Relaxed structures: BiSbTe3

Sheets with different numbers of (010) layers were taken from layered BiSbTe3, stacked as in the bulk. Indices refer to the conventional cell of the ordered crystal (Pmn21). Each sheet stands free in vacuum, and its atoms and in-plane lattice relaxed.

BiSbTe3 (Pmn21), relaxed in HSE06+D3 (VASP):
{"group": "Pmn2_1", "cell": {"a": 4.277, "b": 12.999, "c": 12.195}, "sites": [["Bi", "2a", 0, 0.397, 0.539], ["Bi", "2a", 0, 0.7273, 0.3278], ["Sb", "2a", 0, 0.2214, 0.1658], ["Sb", "2a", 0, 0.8902, 0.9558], ["Te", "2a", 0, 0.0387, 0.3059], ["Te", "2a", 0, 0.1933, 0.6361], ["Te", "2a", 0, 0.3765, 0.9582], ["Te", "2a", 0, 0.5332, 0.1996], ["Te", "2a", 0, 0.6949, 0.8599], ["Te", "2a", 0, 0.8837, 0.5518]]}

A sheet of BiSbTe3 (Pmn21), 1 layer, relaxed in r2SCAN+D3(BJ) (our DFT code):
10
Lattice="10.714 0 0 0 4.3084 0 0 0 18.6769" pbc="T T F"
Te 3.433 0 6.042
Sb 4.941 2.154 7.322
Te 10.591 2.154 7.371
Sb 1.543 0 8.547
Te 7.157 0 8.772
Te 3.542 2.154 9.776
Bi 9.147 2.154 10.117
Te 0.266 0 11.247
Bi 5.686 0 11.27
Te 7.262 2.154 12.651

A sheet of BiSbTe3 (Pmn21), 1 layer, relaxed in rVV10 (our DFT code):
10
Lattice="10.842 0 0 0 4.3833 0 0 0 18.6769" pbc="T T F"
Te 3.497 0 5.997
Sb 5.027 2.192 7.321
Te 10.692 2.192 7.326
Sb 1.554 0 8.506
Te 7.264 0 8.736
Te 3.564 2.192 9.812
Bi 9.263 2.192 10.15
Te 0.28 0 11.289
Bi 5.739 0 11.277
Te 7.33 2.192 12.698

A sheet of BiSbTe3 (Pmn21), 1 layer, relaxed in HSE06+D3 (VASP):
10
Lattice="10.6709 0 0 0 4.2946 0 0 0 18.6769" pbc="T T F"
Te 3.426 0 6.044
Sb 4.919 2.147 7.31
Te 10.542 2.147 7.391
Sb 1.535 0 8.546
Te 7.117 0 8.795
Te 3.534 2.147 9.752
Bi 9.112 2.147 10.118
Te 0.279 0 11.226
Bi 5.663 0 11.283
Te 7.227 2.147 12.65

A sheet of BiSbTe3 (Pmn21), 2 layers, relaxed in r2SCAN+D3(BJ) (our DFT code):
20
Lattice="11.6392 0 0 0 4.2821 0 0 0 25.1693" pbc="T T F"
Te 3.675 0 6.033
Te 0.347 2.141 7.032
Sb 5.226 2.141 7.286
Sb 1.754 0 8.426
Te 7.539 0 8.417
Bi 9.739 2.141 9.445
Te 3.975 2.141 9.808
Te 11.409 0 10.776
Bi 6.302 0 11.04
Te 8.23 2.141 12.039
Te 2.41 0 13.13
Bi 0.482 2.141 14.13
Te 5.59 2.141 14.394
Te 9.794 0 15.362
Bi 3.919 0 15.725
Sb 7.574 2.141 16.743
Te 1.719 2.141 16.752
Sb 11.045 0 17.884
Te 6.167 0 18.137
Te 9.495 2.141 19.136

A sheet of BiSbTe3 (Pmn21), 2 layers, relaxed in rVV10 (our DFT code):
20
Lattice="11.8596 0 0 0 4.3576 0 0 0 25.1693" pbc="T T F"
Te 3.745 0 6.038
Te 0.375 2.179 7.039
Sb 5.321 2.179 7.32
Te 7.683 0 8.397
Sb 1.799 0 8.48
Bi 9.914 2.179 9.425
Te 4.038 2.179 9.903
Te 11.586 0 10.832
Bi 6.432 0 11.1
Te 8.404 2.179 12.097
Te 2.474 0 13.072
Bi 0.502 2.179 14.07
Te 5.657 2.179 14.337
Te 9.968 0 15.267
Bi 3.984 0 15.744
Sb 7.728 2.179 16.689
Te 1.753 2.179 16.772
Sb 11.251 0 17.849
Te 6.305 0 18.131
Te 9.675 2.179 19.132
